Relaxed structures: MgPtPd4

Films of MgPtPd4 with (010) faces were cut to different thicknesses. Each has the bulk's composition, and bare surfaces. Indices refer to the conventional cell of the ordered crystal (Cmmm). On the tetragonal axes of the simpler crystal in which Mg and Pt aren't told apart, (010) is of the type {001}. The in-plane lattice was held at the bulk's, and all atoms relaxed.

The (010) surface of MgPtPd4 (Cmmm), 5.8 Å film, relaxed in r2SCAN:
6
Lattice="3.935 0 0 0 3.9217 0 0 0 16.8865" pbc="T T F"
Pd 0 0 6.549
Pd 1.968 1.961 6.548
Pt 1.968 0 8.443
Mg 0 1.961 8.443
Pd 0 0 10.338
Pd 1.968 1.961 10.338

The (010) surface of MgPtPd4 (Cmmm), 5.8 Å film, relaxed in PBEsol:
6
Lattice="3.9048 0 0 0 3.9006 0 0 0 16.8865" pbc="T T F"
Pd 0 0 6.562
Pd 1.952 1.95 6.561
Pt 1.952 0 8.443
Mg 0 1.95 8.443
Pd 0 0 10.325
Pd 1.952 1.95 10.325

The (010) surface of MgPtPd4 (Cmmm), 11.6 Å film, relaxed in r2SCAN:
12
Lattice="3.935 0 0 0 3.9217 0 0 0 22.6994" pbc="T T F"
Pd 0 0 6.543
Pd 1.968 1.961 6.518
Pt 1.968 0 8.438
Mg 0 1.961 8.419
Pd 0 0 10.348
Pd 1.968 1.961 10.387
Pd 1.968 0 12.313
Pd 0 1.961 12.352
Mg 0 0 14.281
Pt 1.968 1.961 14.262
Pd 1.968 0 16.181
Pd 0 1.961 16.156

The (010) surface of MgPtPd4 (Cmmm), 11.6 Å film, relaxed in PBEsol:
12
Lattice="3.9048 0 0 0 3.9006 0 0 0 22.6994" pbc="T T F"
Pd 1.952 1.95 6.549
Pd 0 0 6.57
Mg 0 1.95 8.438
Pt 1.952 0 8.455
Pd 0 0 10.362
Pd 1.952 1.95 10.395
Pd 1.952 0 12.304
Pd 0 1.95 12.337
Pt 1.952 1.95 14.245
Mg 0 0 14.262
Pd 0 1.95 16.13
Pd 1.952 0 16.15

The (010) surface of MgPtPd4 (Cmmm), 17.4 Å film, relaxed in r2SCAN:
18
Lattice="3.935 0 0 0 3.9217 0 0 0 28.5122" pbc="T T F"
Pd 0 0 6.515
Pd 1.968 1.961 6.505
Pt 1.968 0 8.418
Mg 0 1.961 8.4
Pd 0 0 10.337
Pd 1.968 1.961 10.354
Pd 1.968 0 12.287
Pd 0 1.961 12.344
Mg 0 0 14.256
Pt 1.968 1.961 14.256
Pd 1.968 0 16.226
Pd 0 1.961 16.168
Pd 0 0 18.175
Pd 1.968 1.961 18.159
Pt 1.968 0 20.095
Mg 0 1.961 20.113
Pd 0 0 21.997
Pd 1.968 1.961 22.007

The (010) surface of MgPtPd4 (Cmmm), 17.4 Å film, relaxed in PBEsol:
18
Lattice="3.9048 0 0 0 3.9006 0 0 0 28.5122" pbc="T T F"
Pd 0 0 6.564
Pd 1.952 1.95 6.554
Mg 0 1.95 8.438
Pt 1.952 0 8.455
Pd 0 0 10.371
Pd 1.952 1.95 10.383
Pd 1.952 0 12.298
Pd 0 1.95 12.347
Mg 0 0 14.256
Pt 1.952 1.95 14.256
Pd 1.952 0 16.214
Pd 0 1.95 16.166
Pd 0 0 18.141
Pd 1.952 1.95 18.129
Pt 1.952 0 20.057
Mg 0 1.95 20.074
Pd 0 0 21.948
Pd 1.952 1.95 21.958
